Relaxed structures: Ti3NbN4

In Ti3NbN4, every Ti atom was replaced by V, Zr or Mo. Each began in the structure of Ti3NbN4, and the atoms and the lattice relaxed within its symmetry.

Ti3NbN4 (I4/mmm), relaxed in r2SCAN:
{"group": "I4/mmm", "cell": {"a": 4.287, "c": 8.551}, "sites": [["N", "4c", 0, 0.5, 0], ["N", "4e", 0, 0, 0.2444], ["Nb", "2b", 0, 0, 0.5], ["Ti", "2a", 0, 0, 0], ["Ti", "4d", 0, 0.5, 0.25]]}

Ti3NbN4 (I4/mmm), relaxed in PBEsol:
{"group": "I4/mmm", "cell": {"a": 4.258, "c": 8.494}, "sites": [["N", "4c", 0, 0.5, 0], ["N", "4e", 0, 0, 0.2447], ["Nb", "2b", 0, 0, 0.5], ["Ti", "2a", 0, 0, 0], ["Ti", "4d", 0, 0.5, 0.25]]}

Ti3NbN4 (I4/mmm), relaxed in r2SCAN+SOC:
{"group": "I4/mmm", "cell": {"a": 4.287, "c": 8.55}, "sites": [["N", "4c", 0, 0.5, 0], ["N", "4e", 0, 0, 0.2444], ["Nb", "2b", 0, 0, 0.5], ["Ti", "2a", 0, 0, 0], ["Ti", "4d", 0, 0.5, 0.25]]}

Ti3NbN4 (I4/mmm), relaxed in HISS:
{"group": "I4/mmm", "cell": {"a": 4.245, "c": 8.478}, "sites": [["N", "4c", 0, 0.5, 0], ["N", "4e", 0, 0, 0.2435], ["Nb", "2b", 0, 0, 0.5], ["Ti", "2a", 0, 0, 0], ["Ti", "4d", 0, 0.5, 0.25]]}

Ti3NbN4 (I4/mmm), relaxed in HSE06:
{"group": "I4/mmm", "cell": {"a": 4.258, "c": 8.504}, "sites": [["N", "4c", 0, 0.5, 0], ["N", "4e", 0, 0, 0.2439], ["Nb", "2b", 0, 0, 0.5], ["Ti", "2a", 0, 0, 0], ["Ti", "4d", 0, 0.5, 0.25]]}

V3NbN4 (I4/mmm), unstable to distortion according to a learned potential, relaxed in r2SCAN:
{"group": "I4/mmm", "cell": {"a": 4.203, "c": 8.356}, "sites": [["N", "4c", 0, 0.5, 0], ["N", "4e", 0, 0, 0.2432], ["Nb", "2b", 0, 0, 0.5], ["V", "2a", 0, 0, 0], ["V", "4d", 0, 0.5, 0.25]]}

V3NbN4 (I4/mmm), unstable to distortion according to a learned potential, relaxed in PBEsol:
{"group": "I4/mmm", "cell": {"a": 4.176, "c": 8.298}, "sites": [["N", "4c", 0, 0.5, 0], ["N", "4e", 0, 0, 0.2428], ["Nb", "2b", 0, 0, 0.5], ["V", "2a", 0, 0, 0], ["V", "4d", 0, 0.5, 0.25]]}

V3NbN4 (I4/mmm), unstable to distortion according to a learned potential, relaxed in r2SCAN+SOC:
{"group": "I4/mmm", "cell": {"a": 4.204, "c": 8.353}, "sites": [["N", "4c", 0, 0.5, 0], ["N", "4e", 0, 0, 0.2432], ["Nb", "2b", 0, 0, 0.5], ["V", "2a", 0, 0, 0], ["V", "4d", 0, 0.5, 0.25]]}

V3NbN4 (I4/mmm), unstable to distortion according to a learned potential, relaxed in HSE06:
{"group": "I4/mmm", "cell": {"a": 4.175, "c": 8.287}, "sites": [["N", "4c", 0, 0.5, 0], ["N", "4e", 0, 0, 0.2424], ["Nb", "2b", 0, 0, 0.5], ["V", "2a", 0, 0, 0], ["V", "4d", 0, 0.5, 0.25]]}

Zr3NbN4 (I4/mmm), relaxed in r2SCAN:
{"group": "I4/mmm", "cell": {"a": 4.544, "c": 9.076}, "sites": [["N", "4c", 0, 0.5, 0], ["N", "4e", 0, 0, 0.2487], ["Nb", "2b", 0, 0, 0.5], ["Zr", "2a", 0, 0, 0], ["Zr", "4d", 0, 0.5, 0.25]]}

Zr3NbN4 (I4/mmm), relaxed in PBEsol:
{"group": "I4/mmm", "cell": {"a": 4.51, "c": 9.007}, "sites": [["N", "4c", 0, 0.5, 0], ["N", "4e", 0, 0, 0.25], ["Nb", "2b", 0, 0, 0.5], ["Zr", "2a", 0, 0, 0], ["Zr", "4d", 0, 0.5, 0.25]]}

Zr3NbN4 (I4/mmm), relaxed in r2SCAN+SOC:
{"group": "I4/mmm", "cell": {"a": 4.544, "c": 9.076}, "sites": [["N", "4c", 0, 0.5, 0], ["N", "4e", 0, 0, 0.2487], ["Nb", "2b", 0, 0, 0.5], ["Zr", "2a", 0, 0, 0], ["Zr", "4d", 0, 0.5, 0.25]]}

Zr3NbN4 (I4/mmm), relaxed in HISS:
{"group": "I4/mmm", "cell": {"a": 4.509, "c": 9.017}, "sites": [["N", "4c", 0, 0.5, 0], ["N", "4e", 0, 0, 0.2472], ["Nb", "2b", 0, 0, 0.5], ["Zr", "2a", 0, 0, 0], ["Zr", "4d", 0, 0.5, 0.25]]}

Zr3NbN4 (I4/mmm), relaxed in HSE06:
{"group": "I4/mmm", "cell": {"a": 4.516, "c": 9.032}, "sites": [["N", "4c", 0, 0.5, 0], ["N", "4e", 0, 0, 0.2484], ["Nb", "2b", 0, 0, 0.5], ["Zr", "2a", 0, 0, 0], ["Zr", "4d", 0, 0.5, 0.25]]}

Mo3NbN4 (I4/mmm), unstable to distortion according to a learned potential, relaxed in PBEsol:
{"group": "I4/mmm", "cell": {"a": 4.319, "c": 8.611}, "sites": [["Mo", "2a", 0, 0, 0], ["Mo", "4d", 0, 0.5, 0.25], ["N", "4c", 0, 0.5, 0], ["N", "4e", 0, 0, 0.2475], ["Nb", "2b", 0, 0, 0.5]]}

Mo3NbN4 (I4/mmm), unstable to distortion according to a learned potential, relaxed in r2SCAN+SOC:
{"group": "I4/mmm", "cell": {"a": 4.35, "c": 8.673}, "sites": [["Mo", "2a", 0, 0, 0], ["Mo", "4d", 0, 0.5, 0.25], ["N", "4c", 0, 0.5, 0], ["N", "4e", 0, 0, 0.2479], ["Nb", "2b", 0, 0, 0.5]]}

Mo3NbN4 (I4/mmm), unstable to distortion according to a learned potential, relaxed in HISS:
{"group": "I4/mmm", "cell": {"a": 4.305, "c": 8.589}, "sites": [["Mo", "2a", 0, 0, 0], ["Mo", "4d", 0, 0.5, 0.25], ["N", "4c", 0, 0.5, 0], ["N", "4e", 0, 0, 0.2473], ["Nb", "2b", 0, 0, 0.5]]}

Mo3NbN4 (I4/mmm), unstable to distortion according to a learned potential, relaxed in HSE06:
{"group": "I4/mmm", "cell": {"a": 4.315, "c": 8.608}, "sites": [["Mo", "2a", 0, 0, 0], ["Mo", "4d", 0, 0.5, 0.25], ["N", "4c", 0, 0.5, 0], ["N", "4e", 0, 0, 0.2475], ["Nb", "2b", 0, 0, 0.5]]}
